LaY2TiO (P4/mmm)

LaY2TiO was built from LaY2ZrO (P4/mmm) by replacing Zr by Ti.

How was it computed?
We optimised the atoms and lattice with plane-wave r2SCAN in our DFT code, keeping the symmetry. For comparison we relaxed it with PBEsol (our DFT code).

Computing times, on virtual CPUs of a shared Intel Xeon server
Method | k-points | One run
r2SCAN (our DFT code) | 8×8×7 | 74 s on 1 CPU
PBEsol (our DFT code) | 8×8×7 | 48 s on 1 CPU
SCAN+rVV10 (VASP) | 8×8×7 | not given
SCAN (VASP) | 8×8×7 | not given
HSE06 (our DFT code) | 7×7×6 | 1.7 min on 4 CPUs
PBEsol+DMFT (w2dynamics) | 10×10×8 | not given
One run is the wall time to compute the 5-atom cell from scratch, at fixed geometry with those k-points, plus any analysis of its bands, orbitals and charges, which differs between methods. DMFT's k-points and times are for primitive cells, which can have fewer atoms, and one run covers its bands and all the iterations of its loop.

The plasma energy is the unscreened one, from the bands' slopes on the Fermi surface, which was sampled on a fine grid of its own, and not on the k-mesh. It is not the plasmon's energy, which is shifted by transitions between bands. Among metals that have been measured, Drude fits to optical data mostly come within 10% of such values for simple and noble metals. They are up to about 40% lower for transition metals and their compounds, and lower still for strongly correlated ones. The mean over directions is a root mean square. The product ρλ of resistivity and mean free path follows from the Fermi surface alone, which was sampled on a fine grid of its own, and not on the k-mesh. It assumes one mean free path λ for all electrons, and gives neither ρ nor λ by itself. The smaller it is, the less resistivity a thin film's or wire's surfaces add. As a guide to real films it is rough: among metals that have been measured, fits to resistivity against thickness match it for some, and are larger for most, at times tenfold. The mean over directions is a harmonic one.

Where are the atoms?
The crystal is tetragonal (P4/mmm). Its primitive cell in POSCAR format:
LaY2TiO
1.0
4.7008 0 0
0 4.7008 0
0 0 5.203
O Y Ti La
1 2 1 1
Direct
0 0 0.5
0 0.5 0.5
0.5 0 0.5
0.5 0.5 0
0 0 0

What does the calculation predict?
Property | Method and value
Formation energy (eV/atom) | r2SCAN gives −1.112, PBEsol gives −1.067
Volume per atom (Å³) | r2SCAN gives 22.99, PBEsol gives 22.01
Drude plasma energy (mean over directions), in eV | r2SCAN gives 3.07, PBEsol gives 3.27
Resistivity times mean free path, ρλ (mean over directions), in 10⁻¹⁶ Ω m² | r2SCAN gives 15.1, PBEsol gives 13.2

It has no band gap in r2SCAN, and the states at the Fermi level are mainly Ti d and Y d. It has none in HSE06 either. The machine-learned potential SevenNet-0 disagrees on the volume per atom, giving 24.64 Å³. Dynamical mean-field theory (PBEsol+DMFT in w2dynamics; U = 4.6 eV and J = 0.57 eV on Ti d; a static U of 8 eV on O p; no 4f states) describes the paramagnet at 600 K. Such results depend on U and J, and some true Mott insulators stay metals. The paramagnet is a Fermi liquid. It has a mass enhancement of 1.4 and unscreened d moments of up to 0.7 μB.

What is known of its stability?
At 0 K, PBEsol in the program VASP finds no imaginary vibration at the zone centre, though the machine-learned potential SevenNet-0 finds it unstable, with imaginary vibration at the zone centre (down to 152i cm⁻¹).